Computed properties of Mn3TlTe3 (P63/m)

This crystal was modelled from Fe3TlTe3 (P63/m) by replacing Fe by Mn.

Method
Structure relaxed by PBEsol in the program VASP. Also run on that structure: the hybrid HSE06 (VASP). Relaxed separately: the machine-learned potential SevenNet-l3i5.

Computing times, on virtual CPUs of a shared Intel Xeon server
Method | k-points | One run
PBEsol (VASP) | 4×4×8 | 2.2 min on 12 CPUs
HSE06 (VASP) | 2×2×4 | 40 min on 16 CPUs
SevenNet-l3i5 | n/a | under 1 s on 1 CPU
One run is the wall time to compute the 14-atom cell from scratch, at fixed geometry with those k-points, plus any analysis of its bands, orbitals and charges, which differs between methods.

The formation energy's elemental references include antiferromagnetic fcc Mn. The density of states is a broadened average over interpolated bands, and can be 20% or more from the value at the Fermi level itself. The spins were started parallel, and another order may lie lower.

Structure
The crystal is hexagonal (P63/m). Its primitive cell in POSCAR format:
Mn3TlTe3
1.0
0 4.6055 -7.977
0 4.6055 7.977
4.1653 0 0
Mn Te Tl
6 6 2
Direct
0.1396 0.9812 0.75
0.1584 0.1396 0.25
0.9812 0.8416 0.25
0.0188 0.1584 0.75
0.8416 0.8604 0.75
0.8604 0.0188 0.25
0.3468 0.3043 0.75
0.0425 0.3468 0.25
0.3043 0.9575 0.25
0.6957 0.0425 0.75
0.9575 0.6532 0.75
0.6532 0.6957 0.25
0.3333 0.6667 0.75
0.6667 0.3333 0.25

Properties
Property | Method and value
Formation energy (eV/atom) | PBEsol gives −0.179, SevenNet-l3i5 gives −0.172
Spin moment per atom (μB) | PBEsol gives 0.44, HSE06 gives 0.53
Volume per atom (Å³) | PBEsol gives 21.86, SevenNet-l3i5 gives 23.78
Bulk modulus (GPa) | SevenNet-l3i5 gives 30
Density of states within 0.4 eV of E_F (states/eV per atom) | PBEsol gives 0.67

It has no band gap in PBEsol, and the states at the Fermi level are mainly Mn d.

Stability
At 0 K, SevenNet-l3i5 finds no imaginary vibration in a supercell of 56 atoms.